Relaxed structures: Sr2RhCoSi2

The amount of Pb in Sr2RhCoSi2 was varied, by putting it in place of one Si atom in cells of 24 and 12 atoms. In each cell the atoms and the lattice relaxed.

Sr2RhCoSi2 (P-4m2), relaxed in HSE06:
{"group": "P-4m2", "cell": {"a": 3.986, "c": 9.001}, "sites": [["Co", "1a", 0, 0, 0], ["Rh", "1b", 0.5, 0.5, 0], ["Si", "2g", 0, 0.5, 0.8722], ["Sr", "2g", 0, 0.5, 0.3007]]}

Pb substituting for Si in Sr2RhCoSi2 (P-4m2), 12.5% Pb, relaxed in r2SCAN:
24
Lattice="0 8.0873 0 -8.0826 0 0 4.0413 4.0437 8.92" pbc="T T T"
Co -4.041 0.05 0.047
Rh -6.054 2.022 0.038
Rh -2.029 2.022 0.038
Co -4.041 3.993 0.047
Co 0 4.039 0.04
Rh -6.095 6.065 0.049
Rh -1.988 6.065 0.049
Co 0 8.092 0.04
Si -6.055 4.048 1.182
Si -2.028 4.048 1.182
Si -6.055 8.083 1.182
Si -2.028 8.083 1.182
Sr -4.041 2.022 2.697
Sr 0 2.022 2.727
Sr -4.041 6.065 2.658
Sr 0 6.065 2.684
Sr -2.139 4.152 6.206
Sr 2.139 4.152 6.206
Sr -2.139 7.979 6.206
Sr 2.139 7.979 6.206
Pb 0 10.109 7.273
Si 0 6.065 7.774
Si -4.041 10.109 7.797
Si -4.041 6.065 7.852

Pb substituting for Si in Sr2RhCoSi2 (P-4m2), 12.5% Pb, relaxed in PBEsol:
24
Lattice="0 8.0489 0 -8.0439 0 0 4.0219 4.0244 8.5531" pbc="T T T"
Co -4.022 0.042 0.042
Rh -6.023 2.012 0.042
Rh -2.021 2.012 0.042
Co -4.022 3.982 0.042
Co 0 4.022 0.043
Rh -6.054 6.037 0.041
Rh -1.99 6.037 0.041
Co 0 8.051 0.043
Si -6.025 4.03 1.195
Si -2.019 4.03 1.195
Si -6.025 8.043 1.195
Si -2.019 8.043 1.195
Sr -4.022 2.012 2.635
Sr -4.022 6.037 2.586
Sr 0 6.037 2.622
Sr 0 2.012 2.675
Sr -2.136 4.136 5.904
Sr 2.136 4.136 5.904
Sr -2.136 7.937 5.904
Sr 2.136 7.937 5.904
Pb 0 10.061 6.876
Si 0 6.037 7.395
Si -4.022 10.061 7.421
Si -4.022 6.037 7.484

Pb substituting for Si in Sr2RhCoSi2 (P-4m2), 12.5% Pb, relaxed in HSE06:
24
Lattice="0 8.0931 0 -8.0937 0 0 4.0468 4.0465 8.8198" pbc="T T T"
Co -4.047 0.049 0.048
Rh -6.064 2.023 0.04
Rh -2.029 2.023 0.04
Co -4.047 3.998 0.048
Co 0 4.039 0.041
Rh -6.108 6.07 0.049
Rh -1.986 6.07 0.049
Co 0 8.101 0.041
Si -6.062 4.052 1.15
Si -2.031 4.052 1.15
Si -6.062 8.088 1.15
Si -2.031 8.088 1.15
Sr -4.047 6.07 2.618
Sr -4.047 2.023 2.663
Sr 0 2.023 2.704
Sr 0 6.07 2.655
Sr -2.142 4.156 6.137
Sr 2.142 4.156 6.137
Sr -2.142 7.984 6.137
Sr 2.142 7.984 6.137
Pb 0 10.116 7.195
Si 0 6.07 7.708
Si -4.047 10.116 7.729
Si -4.047 6.07 7.78

Pb substituting for Si in Sr2RhCoSi2 (P-4m2), 25% Pb, relaxed in r2SCAN:
12
Lattice="-4.0986 4.098 0 -4.0986 -4.098 0 4.0986 0 8.94" pbc="T T T"
Co -4.099 -4.036 0.096
Rh -6.088 -2.049 0.098
Rh -2.109 -2.049 0.098
Co -4.099 -0.062 0.096
Si -6.148 0 1.191
Si -2.049 0 1.191
Sr -4.099 -2.049 2.7
Sr -4.099 2.049 2.661
Sr -2.049 0 6.167
Sr 2.049 0 6.167
Pb 0 2.049 7.449
Si 0 -2.049 7.844

Pb substituting for Si in Sr2RhCoSi2 (P-4m2), 25% Pb, relaxed in PBEsol:
12
Lattice="-4.0842 4.0817 0 -4.0842 -4.0817 0 4.0842 0 8.5189" pbc="T T T"
Co -4.084 -4.025 0.094
Rh -6.073 -2.041 0.094
Rh -2.095 -2.041 0.094
Co -4.084 -0.056 0.094
Si -6.126 0 1.204
Si -2.042 0 1.204
Sr -4.084 -2.041 2.624
Sr -4.084 2.041 2.589
Sr -2.042 0 5.826
Sr 2.042 0 5.826
Pb 0 2.041 7.013
Si 0 -2.041 7.413

Pb substituting for Si in Sr2RhCoSi2 (P-4m2), 25% Pb, relaxed in HSE06:
12
Lattice="-4.1117 4.1053 0 -4.1117 -4.1053 0 4.1117 0 8.8236" pbc="T T T"
Co -4.112 -4.05 0.099
Rh -6.108 -2.053 0.099
Rh -2.115 -2.053 0.099
Co -4.112 -0.056 0.099
Si -6.168 0 1.156
Si -2.056 0 1.156
Sr -4.112 2.053 2.621
Sr -4.112 -2.053 2.658
Sr -2.056 0 6.092
Sr 2.056 0 6.092
Pb 0 2.053 7.351
Si 0 -2.053 7.773
